Relaxed structures: Ti2Sn

Films of Ti2Sn with (11-20) faces were cut to different thicknesses. Each has the bulk's composition, and bare surfaces. The in-plane lattice was held at the bulk's, and all atoms relaxed.

The (11-20) surface of Ti2Sn (P63/mmc), 4.7 Å film, relaxed in PBEsol (GPAW):
12
Lattice="5.5639 0 0 0 8.1208 0 0 0 15.3444" pbc="T T F"
Sn 4.173 1.593 6.234
Sn 1.391 6.527 6.234
Ti 1.391 1.226 6.495
Ti 4.173 6.894 6.495
Ti 0 4.06 6.876
Ti 2.782 4.06 6.876
Ti 0 0 8.468
Ti 2.782 0 8.468
Ti 4.173 2.834 8.85
Ti 1.391 5.287 8.85
Sn 1.391 2.467 9.11
Sn 4.173 5.654 9.11

The (11-20) surface of Ti2Sn (P63/mmc), 7.0 Å film, relaxed in PBEsol (GPAW):
18
Lattice="5.5639 0 0 0 8.1208 0 0 0 17.6887" pbc="T T F"
Sn 4.173 1.564 6.165
Sn 1.391 6.557 6.165
Ti 1.391 1.189 6.579
Ti 4.173 6.932 6.579
Ti 0 4.06 6.73
Ti 2.782 4.06 6.73
Ti 0 0 8.844
Ti 2.782 0 8.844
Ti 4.173 2.612 8.844
Sn 1.391 2.669 8.844
Ti 1.391 5.509 8.844
Sn 4.173 5.451 8.844
Ti 0 4.06 10.959
Ti 2.782 4.06 10.959
Ti 1.391 1.189 11.11
Ti 4.173 6.932 11.11
Sn 4.173 1.564 11.524
Sn 1.391 6.557 11.524

The (11-20) surface of Ti2Sn (P63/mmc), 9.4 Å film, relaxed in PBEsol (GPAW):
24
Lattice="5.5639 0 0 0 8.1208 0 0 0 20.0331" pbc="T T F"
Sn 4.173 1.547 6.156
Sn 1.391 6.573 6.156
Ti 1.391 1.207 6.575
Ti 4.173 6.914 6.575
Ti 0 4.06 6.708
Ti 2.782 4.06 6.708
Ti 0 0 8.721
Ti 2.782 0 8.721
Ti 4.173 2.681 8.754
Ti 1.391 5.44 8.754
Sn 1.391 2.689 8.891
Sn 4.173 5.431 8.891
Sn 4.173 1.371 11.142
Sn 1.391 6.75 11.142
Ti 1.391 1.38 11.279
Ti 0 4.06 11.312
Ti 2.782 4.06 11.312
Ti 4.173 6.741 11.279
Ti 0 0 13.325
Ti 2.782 0 13.325
Ti 4.173 2.853 13.458
Ti 1.391 5.267 13.458
Sn 1.391 2.513 13.877
Sn 4.173 5.608 13.877
